Orthorhombic ZnGePSb from first principles

This crystal was modelled from ZnSnPSb (Pmm2; itself made from ZnSnP2 by substitution) by replacing Sn by Si, then replacing Si by Ge.

VASP relaxed the cell in PBE, with PBE PAW potentials (P, Zn, Ge_d, Sb), a 500 eV cutoff, Gaussian smearing of 0.1 eV. A copy was also relaxed with the machine-learned potential PET-MAD-S 1.6.

Computing times, on virtual CPUs of a shared server
Method | k-points | One run
PBE (VASP) | 9×9×6 | 1.7 min on 1 CPU
PET-MAD-S 1.6 | n/a | under 1 s on 1 CPU
One run is the wall time to compute the 4-atom cell from scratch, at fixed geometry with those k-points, plus any analysis of its bands, orbitals and charges, which differs between methods.

The density of states is a broadened average over interpolated bands, and can be 20% or more from the value at the Fermi level itself. The formation energy's elemental references include orthorhombic P. The Fermi velocity is from interpolated bands, which at times puts it 10 to 20% too low.

Property | Method and value
Formation energy (eV/atom) | PBE gives −0.039, PET-MAD-S 1.6 gives −0.097
Volume per atom (Å³) | PBE gives 24.85, PET-MAD-S 1.6 gives 24.00
Bulk modulus (GPa) | PET-MAD-S 1.6 gives 61
Density of states at E_F (states/eV per atom) | PBE gives 0.18
Mean Fermi velocity (10⁵ m/s) | PBE gives 3.6

It has no band gap in PBE.

At 0 K, PET-MAD-S 1.6 finds no imaginary vibration in a supercell of 32 atoms.

The crystal is orthorhombic (Pmm2). Its primitive cell in fractional coordinates:
a, b, c = 4.046, 4.134, 5.944 Å; α, β, γ = 90°, 90°, 90°
P 0 0.5 0.2398
Zn 0 0 0.0382
Ge 0.5 0.5 0.4706
Sb 0.5 0 0.7514